Orthorhombic MnCo3O6 from first principles

The starting structure is that of CoPt3O6 (Cmmm), with Co replaced by Mn, and Pt replaced by Co.

VASP relaxed the atoms and the lattice in PBE+U, with PBE PAW potentials (O, Mn_pv, Co), a 520 eV cutoff, Gaussian smearing of 0.05 eV, U = 3.9 eV on Mn d, U = 3.32 eV on Co d and 4×4×4 k-points along the computed cell's own vectors. r2SCAN was run once at that geometry, with no U, from the same starting spins. The spins are collinear and spin–orbit coupling is left out, so no moment has an orbital part. An atom's moment is the part within a sphere round it, so the atoms' moments needn't add up to the cell's. In a test, such moments on V to Ni lay typically 0.2 to 0.4 μB from measured ordered moments. In a test, a search of spin orders like the one below ended with antiparallel spins for three in four known antiferromagnets, and with parallel ones for seven in eight ferromagnets.

Computing times, on virtual CPUs of a shared Intel Xeon server
Method | k-points | Work | Runs | Total CPU time
PBE+U (VASP) | 4×4×4 | 1 cell of 20 atoms, relaxed | 18 | 9.7 h
r2SCAN (VASP) | 4×4×4 | 1 cell of 20 atoms, fixed geometry | 1 | 39 min
A total includes any relaxation, mostly from another method's geometry, and further runs for band edges, spin states, other properties or references, whose cells and meshes can differ.

The PBE+U formation energy is against the pure elements, each relaxed by the same method but with no U on Mn or Co. It includes the fitted corrections of Wang et al. (2021) that the Materials Project uses: −0.687 eV for each O, −1.668 eV for each Mn and −1.638 eV for each Co. In a test on known compounds, such values lay typically 0.05 eV per atom from measured enthalpies, and over 0.18 in one case of ten. It doesn't show whether the crystal is stable against other compounds.

The crystal is orthorhombic (Cmmm). Its 20-atom cell in fractional coordinates:
a, b, c = 5.857, 5.857, 5.874 Å; α, β, γ = 90°, 90°, 108.01°
O 0.6466 0.3534 0
O 0.3534 0.6466 0
O 0.9381 0.6769 0.25
O 0.0619 0.3231 0.25
O 0.6769 0.9381 0.25
O 0.3231 0.0619 0.25
O 0.6466 0.3534 0.5
O 0.3534 0.6466 0.5
O 0.9381 0.6769 0.75
O 0.0619 0.3231 0.75
O 0.6769 0.9381 0.75
O 0.3231 0.0619 0.75
Mn 0.5 0.5 0.25
Mn 0.5 0.5 0.75
Co 0 0 0.25
Co 0 0.5 0
Co 0.5 0 0
Co 0 0 0.75
Co 0 0.5 0.5
Co 0.5 0 0.5

Spin moments in μB, in the same order of atoms:
PBE+U: 0.00 0.00 0.02 0.02 0.02 0.02 0.00 0.00 −0.02 −0.02 −0.02 −0.02 3.97 −3.97 −1.80 0.00 0.00 1.80 0.00 0.00
r2SCAN: 0.00 0.00 0.01 0.01 0.01 0.01 0.00 0.00 −0.01 −0.01 −0.01 −0.01 3.82 −3.82 −1.65 0.00 0.00 1.65 0.00 0.00

Property | Method and value
Net spin moment of the 20-atom cell | PBE+U gives 0.00 μB, r2SCAN gives 0.00 μB
Formation energy | PBE+U gives −1.399 eV/atom
Volume | PBE+U gives 9.58 Å³ per atom

In PBE+U the state given has antiparallel spins that cancel, and a gap at the computed k-points. Its spins started with sizes of 5 μB on Mn and 0.6 μB on some of the Co. The cell was doubled to hold this order. The crystal was first relaxed from a start with parallel spins, and two other patterns of signs were then tried at that geometry. The lower lay 30 meV per atom of Co or Mn below the first state, so it was relaxed in its turn and is the one given. The first had parallel spins, with a net moment of 12.00 μB for this cell. An order that wasn't tried may lie lower. The relaxation kept the symmetry of the atoms and their starting spins. Any distortions of under 0.02 Å were then averaged out.